Trigonal HfZr2W3N6 from first principles

HfZr2W3N6 was modelled from HfWN2 (P-6; itself made from TaN by substitution) by replacing 66.7% of the Hf by Zr in an ordered pattern.

How was it computed?
We optimised the atoms and lattice with plane-wave r2SCAN in VASP, keeping the symmetry. For comparison we relaxed it with PBE (VASP) and the machine-learned potential PET-MAD-S 1.6.

Computing times, on virtual CPUs of a shared server
Method | k-points | One run
r2SCAN (VASP) | 7×7×6 | not given
r2SCAN (GPAW) | 7×7×6 | 13 min on 8 CPUs
PBE (VASP) | 7×7×6 | not given
rSCAN (VASP) | 7×7×6 | not given
PET-MAD-S 1.6 | n/a | under 1 s on 1 CPU
One run is the wall time to compute the 12-atom cell from scratch, at fixed geometry with those k-points, plus any analysis of its bands, orbitals and charges, which differs between methods.

The density of states is a broadened average over interpolated bands, and can be 20% or more from the value at the Fermi level itself. The k-mesh alone can make changes of about 3% in the density of states, so its trend here is hardly resolved.

Where are the atoms?
The crystal is trigonal (P3). Its primitive cell in fractional coordinates:
a, b, c = 5.257, 5.257, 5.849 Å; α, β, γ = 90°, 90°, 120°
N 0.3756 0.9869 0.0024
N 0.6114 0.6244 0.0024
N 0.0131 0.3886 0.0024
N 0.3984 0.9865 0.4974
N 0.5881 0.6016 0.4974
N 0.0135 0.4119 0.4974
Hf 0.6667 0.3333 0.2496
Zr 0 0 0.4985
Zr 0.6667 0.3333 0.7506
W 0 0 0.0023
W 0.3333 0.6667 0.2498
W 0.3333 0.6667 0.7498

What does the calculation predict?
Property | Method and value
Formation energy (eV/atom) | r2SCAN gives −1.179, PBE gives −1.008, PET-MAD-S 1.6 gives −1.076
Volume per atom (Å³) | r2SCAN gives 11.66, PBE gives 11.79, PET-MAD-S 1.6 gives 11.68
Bulk modulus (GPa) | PET-MAD-S 1.6 gives 284
Density of states within 0.4 eV of E_F (states/eV per atom) | r2SCAN gives 0.15, PBE gives 0.17

It has no band gap in r2SCAN, and the states at the Fermi level are mainly W d.

What is known of its stability?
At 0 K, PET-MAD-S 1.6 finds no imaginary vibration in a supercell of 48 atoms.